Relaxed structures: Mg3RuPd2Ge3

In Mg3RuPd2Ge3, a fraction x of the Ge atoms was replaced by In. Every composition used one cell of 9 atoms with 3 of these sites, and the atoms and the lattice relaxed.

Mg3RuPd2Ge3 (P-62m), relaxed in SOGGA (VASP):
{"group": "P-62m", "cell": {"a": 7.202, "c": 3.145}, "sites": [["Ge", "3g", 0, 0.2764, 0.5], ["Mg", "3f", 0, 0.6148, 0], ["Pd", "2d", "1/3", "2/3", 0.5], ["Ru", "1a", 0, 0, 0]]}

Mg3RuPd2Ge3 (P-62m), relaxed in HISS (our DFT code):
{"group": "P-62m", "cell": {"a": 7.254, "c": 3.124}, "sites": [["Ge", "3g", 0, 0.2748, 0.5], ["Mg", "3f", 0, 0.6154, 0], ["Pd", "2d", "1/3", "2/3", 0.5], ["Ru", "1a", 0, 0, 0]]}

Mg3RuPd2Ge3 (P-62m), relaxed in HSE06 (our DFT code):
{"group": "P-62m", "cell": {"a": 7.251, "c": 3.158}, "sites": [["Ge", "3g", 0, 0.2749, 0.5], ["Mg", "3f", 0, 0.6145, 0], ["Pd", "2d", "1/3", "2/3", 0.5], ["Ru", "1a", 0, 0, 0]]}

Mg3RuPd2InGe2 (Amm2), relaxed in PBEsol (our DFT code):
{"group": "Amm2", "cell": {"a": 3.205, "b": 12.632, "c": 7.386}, "sites": [["Ge", "4e", 0.5, 0.1375, 0.1398], ["In", "2b", 0.5, 0, 0.7195], ["Mg", "2a", 0, 0, 0.3841], ["Mg", "4d", 0, 0.1949, 0.8056], ["Pd", "4e", 0.5, 0.1727, 0.4925], ["Ru", "2a", 0, 0, 0.0205]]}

Mg3RuPd2InGe2 (Amm2), relaxed in SOGGA (VASP):
{"group": "Amm2", "cell": {"a": 3.171, "b": 12.625, "c": 7.388}, "sites": [["Ge", "4e", 0.5, 0.1379, 0.1403], ["In", "2b", 0.5, 0, 0.7188], ["Mg", "2a", 0, 0, 0.3832], ["Mg", "4d", 0, 0.1945, 0.8058], ["Pd", "4e", 0.5, 0.1726, 0.4927], ["Ru", "2a", 0, 0, 0.0202]]}

Mg3RuPd2InGe2 (Amm2), relaxed in HISS (our DFT code):
{"group": "Amm2", "cell": {"a": 3.18, "b": 12.743, "c": 7.403}, "sites": [["Ge", "4e", 0.5, 0.1369, 0.1366], ["In", "2b", 0.5, 0, 0.7213], ["Mg", "2a", 0, 0, 0.3825], ["Mg", "4d", 0, 0.1962, 0.807], ["Pd", "4e", 0.5, 0.172, 0.4932], ["Ru", "2a", 0, 0, 0.0224]]}

Mg3RuPd2InGe2 (Amm2), relaxed in HSE06 (our DFT code):
{"group": "Amm2", "cell": {"a": 3.202, "b": 12.728, "c": 7.42}, "sites": [["Ge", "4e", 0.5, 0.137, 0.1377], ["In", "2b", 0.5, 0, 0.7206], ["Mg", "2a", 0, 0, 0.3826], ["Mg", "4d", 0, 0.196, 0.8068], ["Pd", "4e", 0.5, 0.1722, 0.493], ["Ru", "2a", 0, 0, 0.0217]]}

Mg3RuPd2In2Ge (Amm2), relaxed in PBEsol (our DFT code):
{"group": "Amm2", "cell": {"a": 3.22, "b": 12.97, "c": 7.49}, "sites": [["Ge", "2b", 0.5, 0, 0.2794], ["In", "4e", 0.5, 0.1393, 0.8594], ["Mg", "2a", 0, 0, 0.6043], ["Mg", "4d", 0, 0.1925, 0.1933], ["Pd", "4e", 0.5, 0.1604, 0.4911], ["Ru", "2a", 0, 0, 0.0288]]}

Mg3RuPd2In2Ge (Amm2), relaxed in SOGGA (VASP):
{"group": "Amm2", "cell": {"a": 3.188, "b": 12.967, "c": 7.489}, "sites": [["Ge", "2b", 0.5, 0, 0.2804], ["In", "4e", 0.5, 0.1396, 0.8589], ["Mg", "2a", 0, 0, 0.6057], ["Mg", "4d", 0, 0.1921, 0.1926], ["Pd", "4e", 0.5, 0.1606, 0.4911], ["Ru", "2a", 0, 0, 0.0286]]}

Mg3RuPd2In3 (P-62m), relaxed in PBEsol (our DFT code):
{"group": "P-62m", "cell": {"a": 7.616, "c": 3.261}, "sites": [["In", "3g", 0, 0.2819, 0.5], ["Mg", "3f", 0, 0.6151, 0], ["Pd", "2d", "1/3", "2/3", 0.5], ["Ru", "1a", 0, 0, 0]]}

Mg3RuPd2In3 (P-62m), relaxed in SOGGA (VASP):
{"group": "P-62m", "cell": {"a": 7.629, "c": 3.213}, "sites": [["In", "3g", 0, 0.2832, 0.5], ["Mg", "3f", 0, 0.6166, 0], ["Pd", "2d", "1/3", "2/3", 0.5], ["Ru", "1a", 0, 0, 0]]}

Mg3RuPd2In3 (P-62m), relaxed in HISS (our DFT code):
{"group": "P-62m", "cell": {"a": 7.632, "c": 3.3}, "sites": [["In", "3g", 0, 0.2776, 0.5], ["Mg", "3f", 0, 0.6139, 0], ["Pd", "2d", "1/3", "2/3", 0.5], ["Ru", "1a", 0, 0, 0]]}
